Monoclinic AuSbW2O8 from first principles

The starting structure is that of FeWO4 (P2/c), with Fe replaced by equal parts of Au and Sb in one ordered arrangement.

We optimised the atoms and lattice with plane-wave PBEsol in VASP, keeping the symmetry. We then ran the hybrid HSE06@PBE (GPAW) on the result. For comparison we relaxed it with the machine-learned potential MACE-MPA-0.

Computing times, on virtual CPUs of a shared server
Method | k-points | One run
PBEsol (VASP) | 5×5×5 | not given
r2SCAN (VASP) | 5×5×5 | not given
HSE06@PBE (GPAW) | 3×3×3 | 3.1 min on 6 CPUs
MACE-MPA-0 | n/a | under 1 s on 1 CPU
One run is the wall time to compute the 12-atom cell from scratch, at fixed geometry with those k-points, plus any analysis of its bands, orbitals and charges, which differs between methods.

A machine-learned potential finds that this structure, once disturbed, distorts and gains at least 35 meV per atom. The HSE06@PBE k-mesh misses a band edge, which was reached by a step of 0.34 eV along the PBEsol bands. Spin-orbit coupling is left out of the properties listed below, though the crystal holds W. In PBEsol, the conduction edge lies off the points of symmetry and was only roughly located, which at times puts the electron mass 10% or more off.

The crystal is monoclinic (P2). Its primitive cell in POSCAR format:
AuSbW2O8
1.0
5.4225 0 -0.0022
0 5.7538 0
-0.0164 0 5.106
O Sb W Au
8 1 2 1
Direct
0.7367 0.3491 0.6337
0.2633 0.3491 0.3663
0.2569 0.6117 0.9006
0.7431 0.6117 0.0994
0.675 0.8701 0.6786
0.325 0.8701 0.3214
0.6757 0.0872 0.1831
0.3243 0.0872 0.8169
0 0.353 0
0.5 0.166 0.5
0.5 0.8154 0
0 0.8293 0.5

Band gap (eV): PBEsol gives 1.18, HSE06@PBE gives 2.37
Formation energy (eV/atom): PBEsol gives −1.635
Volume per atom (Å³): PBEsol gives 13.28, MACE-MPA-0 gives 14.37
Harmonic-mean electron mass (m_e): PBEsol gives 1.947

In PBEsol the gap is indirect; the valence edge is mainly Au d and O p; the conduction edge is mainly W d. In Quantum ESPRESSO, PBEsol gives a band gap of 1.29 eV.

At 0 K, MACE-MPA-0 finds it unstable, with imaginary vibration at the zone centre (down to 110i cm⁻¹).